Tetragonal Gd2CoGa8 from first principles

The starting structure is Materials Project mp-1102482.

Method
VASP relaxed the atoms and the lattice in PBE+U, with PBE PAW potentials (Co, Ga_d, Gd), a 520 eV cutoff, Gaussian smearing of 0.1 eV, U = 6 eV on Gd f and 5×5×3 k-points along the computed cell's own vectors. The spins are collinear and spin–orbit coupling is left out, so no moment has an orbital part. An atom's moment is the part within a sphere round it, so the atoms' moments needn't add up to the cell's. In a test, a search of spin orders like the one below ended with antiparallel spins for three in four known antiferromagnets, and with parallel ones for seven in eight ferromagnets.

Computing times, on virtual CPUs of a shared Intel Xeon server
Method | k-points | Work | Runs | Total CPU time
PBE+U (VASP) | 5×5×3 | 1 cell of 22 atoms, relaxed | 8 | 17 h
A total includes any relaxation, mostly from another method's geometry, and further runs for band edges, spin states, other properties or references, whose cells and meshes can differ.

The PBE+U formation energy is against the pure elements, each relaxed by the same method, and has no fitted corrections. In a test on known compounds, such values lay typically 0.05 eV per atom from measured enthalpies, and over 0.18 in one case of ten. It doesn't show whether the crystal is stable against other compounds.

Structure
The crystal is tetragonal (P4/mmm). Its 22-atom cell in POSCAR format:
Gd2CoGa8
1.0
-4.2733 -4.2733 0
-4.2733 4.2733 0
0 0 -11.2067
Co Ga Gd
2 16 4
Direct
0 0 0
0.5 0.5 0
0.75 0.75 0.115
0.75 0.25 0.115
0.75 0.75 0.885
0.75 0.25 0.885
0.75 0.75 0.5
0.75 0.25 0.5
0.5 0 0.3045
0.5 0 0.6955
0.25 0.25 0.115
0.25 0.75 0.115
0.25 0.25 0.885
0.25 0.75 0.885
0.25 0.25 0.5
0.25 0.75 0.5
0 0.5 0.3045
0 0.5 0.6955
0 0 0.3052
0 0 0.6948
0.5 0.5 0.3052
0.5 0.5 0.6948

Spin moments in μB, in the same order of atoms:
PBE+U: 0.00 0.00 0.00 0.00 0.00 0.00 0.00 0.00 0.00 0.00 0.00 0.00 0.00 0.00 0.00 0.00 0.00 0.00 6.91 −6.91 −6.91 6.91

Results
Net spin moment of the 22-atom cell: PBE+U gives 0.00 μB
Formation energy: PBE+U gives −0.462 eV/atom
Volume: PBE+U gives 18.60 Å³ per atom

In PBE+U the state given has antiparallel spins that cancel, and no gap or one of under 0.1 eV. Its spins started with sizes of 7 μB on Gd. The cell was doubled to hold this order. The crystal was first relaxed from a start with the spin of Gd opposed to those of the 3d metals, and two other patterns of signs were then tried at that geometry. The lower lay 4 meV per atom of Gd below the first state, so it was relaxed in its turn and is the one given. The first had parallel spins, with a net moment of 28.34 μB for this cell. So small a difference leaves the true order open. The relaxation kept the symmetry of the atoms and their starting spins. Any distortions of under 0.02 Å were then averaged out.

Experiment
The measured lattice constant a is 4.265 Å (Joshi et al., 2008), while PBE+U gives 4.273 Å. The measured lattice constant c is 11.099 Å (Joshi et al., 2008), while PBE+U gives 11.207 Å. The measured magnetic order is antiferromagnetic (Joshi et al., 2008).